ZnHg3S4 (P63mc)

ZnHg3S4 was modelled from ZnS (P63mc) by replacing 75% of the Zn by Hg in an ordered pattern.

Method
Structure relaxed by r2SCAN in the program VASP. Also run on that structure: the hybrid HSE06 (VASP). Relaxed separately: PBEsol (VASP) and the machine-learned potential MACE-MPA-0.

Computing times, on virtual CPUs of a shared Intel Xeon server
Method | k-points | One run
r2SCAN (VASP) | 4×4×4 | 4.3 min on 8 CPUs
PBEsol (VASP) | 4×4×4 | 4.3 min on 1 CPU
HSE12s (VASP) | 3×2×2 | 3.9 min on 8 CPUs
HSE06 (VASP) | 3×2×2 | 3.9 min on 8 CPUs
MACE-MPA-0 | n/a | under 1 s on 1 CPU
One run is the wall time to compute the 16-atom cell from scratch, at fixed geometry with those k-points, plus any analysis of its bands, orbitals and charges, which differs between methods.

Spin-orbit coupling is left out of the properties listed below, though the crystal holds Hg. The formation energy's elemental references include the S8 molecule.

Structure
The crystal is hexagonal, P63mc (No. 186), with a = 8.174 Å, c = 6.724 Å. Its sites are S 6c (0.1762, 0.3525, 0.384), 2b (2/3, 1/3, 0.343); Hg 6c (0.1694, 0.3388, 0.003); Zn 2b (1/3, 2/3, 0.496). Zn has 4 S at 2.34 to 2.35 Å; Hg has 4 S at 2.56 to 2.58 Å.

Stability
At 0 K, MACE-MPA-0 finds no imaginary vibration in a supercell of 32 atoms. Its r2SCAN energy of mixing from ZnS and HgS in the P63mc structure is +9 meV/atom.

Properties
Band gap (eV): r2SCAN gives 0.41, HSE06 gives 1.06, PBEsol gives 0.03
Formation energy (eV/atom): r2SCAN gives −0.381, PBEsol gives −0.324, MACE-MPA-0 gives −0.294
Volume per atom (Å³): r2SCAN gives 24.32, PBEsol gives 23.77, MACE-MPA-0 gives 25.11
Bulk modulus (GPa): MACE-MPA-0 gives 52
Harmonic-mean electron mass (m_e): r2SCAN gives 0.054
Harmonic-mean hole mass (m_e): r2SCAN gives 0.16

In r2SCAN the gap is direct in this ordered cell; the valence edge is mainly S p and Hg d; the conduction edge is mainly Hg s and S s.